Relaxed structures: Co4NiAl3

Films of Co4NiAl3 with (11-20) faces were cut to different thicknesses. Each has the bulk's composition, and bare surfaces. Indices refer to the conventional cell of the ordered crystal (R3m). The in-plane lattice was held at the bulk's, and all atoms relaxed.

Co4NiAl3 (R3m), spin-polarized, relaxed in r2SCAN (doubtful):
{"group": "R3m", "cell": {"a": 2.628, "c": 48.438}, "sites": [["Al", "3a", 0, 0, 0.1248], ["Al", "3a", 0, 0, 0.2535], ["Al", "3a", 0, 0, 0.8708], ["Co", "3a", 0, 0, 0.0011], ["Co", "3a", 0, 0, 0.4979], ["Co", "3a", 0, 0, 0.6283], ["Co", "3a", 0, 0, 0.7484], ["Ni", "3a", 0, 0, 0.3752]]}

The (11-20) surface of Co4NiAl3 (R3m), 3.9 Å film, spin-polarized, relaxed in PBEsol:
24
Lattice="16.019 -0.0001 0 -0.4257 4.5034 0 0 0 15.6124" pbc="T T F"
Al 3.651 1.204 6.291
Al 5.99 2.704 6.296
Al 9.874 1.71 6.407
Ni 13.939 0.561 6.677
Co 15.789 2.276 6.701
Co 11.754 3.385 6.693
Co 1.502 3.919 6.685
Co 7.654 4.489 6.67
Co 15.968 0.018 7.806
Al 6.05 0.535 7.806
Co 11.926 1.181 7.806
Co 1.755 1.687 7.806
Co 7.88 2.248 7.806
Ni 13.764 2.787 7.806
Al 3.589 3.39 7.806
Al 9.698 3.952 7.806
Ni 13.939 0.561 8.936
Co 15.789 2.276 8.911
Co 11.754 3.385 8.919
Co 1.502 3.919 8.927
Co 7.654 4.489 8.943
Al 9.874 1.71 9.205
Al 3.651 1.204 9.322
Al 5.99 2.704 9.316

The (11-20) surface of Co4NiAl3 (R3m), 3.9 Å film, spin-polarized, relaxed in r2SCAN (doubtful):
24
Lattice="16.2142 0.0089 0 -0.4284 4.5314 0 0 0 15.6124" pbc="T T F"
Al 3.745 1.266 6.309
Al 5.986 2.731 6.316
Al 10.009 1.701 6.37
Co 7.741 4.494 6.641
Ni 14.149 0.579 6.691
Co 15.99 2.267 6.707
Co 11.899 3.383 6.676
Co 1.535 4.048 6.658
Al 6.092 0.522 7.806
Co 12.092 1.158 7.806
Co 1.778 1.758 7.806
Co 7.957 2.206 7.806
Ni 13.92 2.837 7.806
Al 3.614 3.473 7.806
Al 9.824 3.955 7.806
Co 15.722 4.449 7.806
Ni 14.149 0.579 8.922
Co 15.99 2.267 8.905
Co 11.899 3.383 8.936
Co 1.535 4.048 8.954
Co 7.741 4.494 8.972
Al 10.009 1.701 9.242
Al 3.745 1.266 9.304
Al 5.986 2.731 9.296

The (11-20) surface of Co4NiAl3 (R3m), 5.2 Å film, spin-polarized, relaxed in PBEsol:
32
Lattice="16.019 -0.0001 0 -0.4257 4.5034 0 0 0 16.9186" pbc="T T F"
Al 3.633 1.126 6.208
Al 6.023 2.717 6.212
Al 9.897 1.748 6.357
Co 8.079 0.033 6.646
Co 1.498 3.878 6.736
Ni 13.951 0.591 6.805
Co 15.791 2.229 6.825
Co 11.727 3.461 6.803
Al 6.108 0.524 7.75
Co 7.864 2.237 7.708
Ni 13.727 2.821 7.744
Al 3.587 3.338 7.692
Co 11.877 1.218 7.769
Co 1.806 1.62 7.77
Al 9.613 3.984 7.764
Co 15.584 4.5 7.805
Co 15.797 2.248 9.114
Co 11.664 3.47 9.15
Co 1.593 3.872 9.148
Ni 13.94 0.57 9.174
Al 3.8 1.086 9.226
Al 9.826 1.733 9.155
Al 5.895 2.775 9.169
Co 7.651 4.488 9.211
Co 11.94 1.209 10.116
Ni 13.738 2.843 10.114
Co 15.579 4.481 10.094
Co 1.71 1.627 10.183
Co 7.866 2.285 10.273
Al 9.684 4 10.562
Al 6.236 0.466 10.706
Al 3.42 3.378 10.711

The (11-20) surface of Co4NiAl3 (R3m), 5.2 Å film, spin-polarized, relaxed in r2SCAN (doubtful):
32
Lattice="16.2142 0.0089 0 -0.4284 4.5314 0 0 0 16.9186" pbc="T T F"
Al 3.712 1.15 6.232
Al 5.961 2.721 6.255
Al 10.056 1.758 6.373
Co 1.514 3.962 6.727
Co 7.734 4.513 6.675
Ni 14.141 0.602 6.791
Co -0.212 2.249 6.803
Co 11.899 3.47 6.788
Al 6.11 0.509 7.75
Co 7.95 2.225 7.691
Ni 13.933 2.872 7.739
Al 3.61 3.366 7.691
Co 16.204 0.015 7.81
Co 12.081 1.243 7.756
Co 1.808 1.655 7.768
Al 9.785 4.013 7.764
Co 15.99 2.281 9.108
Ni 14.147 0.606 9.18
Al 3.824 1.1 9.228
Al 9.999 1.747 9.154
Al 5.895 2.775 9.169
Co 11.867 3.508 9.162
Co 1.594 3.921 9.151
Co 7.736 4.491 9.227
Co 12.114 1.204 10.131
Ni 13.926 2.868 10.128
Co -0.426 4.514 10.115
Co 1.729 1.697 10.192
Co 7.948 2.247 10.243
Al 9.842 4.024 10.545
Al 6.175 0.455 10.663
Al 3.498 3.415 10.687

The (11-20) surface of Co4NiAl3 (R3m), 6.5 Å film, spin-polarized, relaxed in PBEsol:
40
Lattice="16.019 -0.0001 0 -0.4257 4.5034 0 0 0 18.2247" pbc="T T F"
Al 3.562 1.117 6.192
Al 6.005 2.744 6.183
Al 9.97 1.736 6.322
Co 8.094 0.05 6.548
Co 1.455 3.9 6.738
Ni 13.956 0.574 6.817
Co 15.761 2.25 6.829
Co 11.762 3.425 6.821
Co 7.889 2.213 7.583
Al 3.587 3.344 7.623
Al 6.096 0.511 7.663
Al 9.605 3.984 7.716
Co 11.904 1.195 7.845
Co 1.768 1.656 7.818
Co 16.007 0 7.898
Ni 13.741 2.81 7.859
Co 8.054 0.025 9.112
Ni 13.915 0.58 9.112
Al 3.783 1.096 9.112
Al 9.776 1.737 9.112
Co -0.191 2.268 9.112
Al 6.061 2.75 9.112
Co 11.638 3.441 9.112
Co 1.6 3.89 9.112
Co 16.007 0 10.327
Co 11.904 1.195 10.38
Co 1.768 1.656 10.407
Ni 13.741 2.81 10.366
Al 9.605 3.984 10.509
Al 6.096 0.511 10.562
Co 7.889 2.213 10.642
Al 3.587 3.344 10.601
Ni 13.956 0.574 11.408
Co 15.761 2.25 11.396
Co 11.762 3.425 11.404
Co 1.455 3.9 11.487
Co 8.094 0.05 11.677
Al 9.97 1.736 11.902
Al 3.562 1.117 12.032
Al 6.005 2.744 12.042

The (11-20) surface of Co4NiAl3 (R3m), 6.5 Å film, spin-polarized, relaxed in r2SCAN (doubtful):
40
Lattice="16.2142 0.0089 0 -0.4284 4.5314 0 0 0 18.2247" pbc="T T F"
Al 3.65 1.131 6.184
Al 5.983 2.762 6.215
Al 10.056 1.776 6.318
Co 8.17 0.031 6.639
Co 1.502 3.946 6.731
Ni 14.158 0.577 6.811
Co 15.966 2.281 6.815
Co 11.933 3.424 6.79
Co 7.95 2.262 7.641
Al 3.635 3.359 7.629
Al 6.091 0.537 7.679
Al 9.793 4.024 7.708
Co 12.107 1.206 7.849
Co 1.778 1.661 7.794
Ni 13.938 2.845 7.86
Co 15.768 4.51 7.9
Co 8.152 0.01 9.112
Ni 14.125 0.581 9.112
Al 3.803 1.092 9.112
Al 9.906 1.764 9.112
Co -0.168 2.265 9.112
Al 6.009 2.805 9.112
Co 11.861 3.472 9.112
Co 1.608 3.9 9.112
Co 15.768 4.51 10.324
Co 12.107 1.206 10.376
Co 1.778 1.661 10.43
Ni 13.938 2.845 10.365
Al 6.091 0.537 10.546
Al 9.793 4.024 10.517
Co 7.95 2.262 10.583
Al 3.635 3.359 10.596
Ni 14.158 0.577 11.414
Co 15.966 2.281 11.41
Co 11.933 3.424 11.434
Co 1.502 3.946 11.494
Co 8.17 0.031 11.586
Al 10.056 1.776 11.907
Al 3.65 1.131 12.041
Al 5.983 2.762 12.01
